Si4GeSn3 (Pmm2)

The starting structure is that of Si (Fd-3m), with 1/8 of the Si replaced by Ge and 3/8 of the Si replaced by Sn in one ordered arrangement.

r2SCAN: meta-GGA DFT, gave the structure
HSE06: hybrid DFT, relaxed for itself
PBEsol: plane-wave DFT, relaxed for itself

Computing times, on virtual CPUs of a shared AMD EPYC server
Method | k-points | One run
r2SCAN | 9×5×7 | 88 s on 1 CPU
PBEsol | 9×5×7 | 54 s on 1 CPU
r2SCAN+SOC | 9×5×7 | 2.1 min on 2 CPUs
HSE06 | 7×4×6 | 94 s on 4 CPUs
One run is the wall time to compute the 8-atom cell from scratch, at fixed geometry with those k-points, plus any analysis of its bands, orbitals and charges, which differs between methods.

The hardness isn't simulated, but is estimated as 0.151 times the shear modulus, by Teter's empirical rule. In tests on known covalent crystals, that was typically within 20% of the measured hardness, and at times 50% off. It leaves out the hardening of real samples by alloying, dopants and other defects. The density of states is a broadened average over interpolated bands, and can be 20% or more from the value at the Fermi level itself.

The crystal is orthorhombic (Pmm2). Its primitive cell in extended XYZ format, in Å:
8
Lattice="0 4.1695 0 0 0 8.2494 5.93 0 0" pbc="T T T"
Si 2.982 0 0
Si 1.616 0 2.007
Si 2.794 0 4.125
Si 1.616 0 6.243
Ge 4.303 2.085 0
Sn 0.086 2.085 1.961
Sn 4.308 2.085 4.125
Sn 0.086 2.085 6.288

Property | r2SCAN | HSE06 | PBEsol
Band gap (eV) | 0.05 | 0.36 | 0.00
Formation energy (eV/atom) | 0.137 | 0.140 | 0.124
Volume per atom (Å³) | 25.50 | 25.42 | 25.26
Bulk modulus (GPa) | n/a | 69 | 65
Vickers hardness estimate (GPa) | n/a | 6.9 | 5.8
Density of states at E_F (states/eV per atom) | n/a | n/a | 0.05

The machine-learned potential MACE-MPA-0 disagrees on the Vickers hardness estimate, giving 3.5 GPa. The tight-binding model GFN1-xTB disagrees on the Vickers hardness estimate, giving 3.8 GPa.

At 0 K, r2SCAN finds no imaginary vibration at the zone centre. In r2SCAN it is unstable against its elements.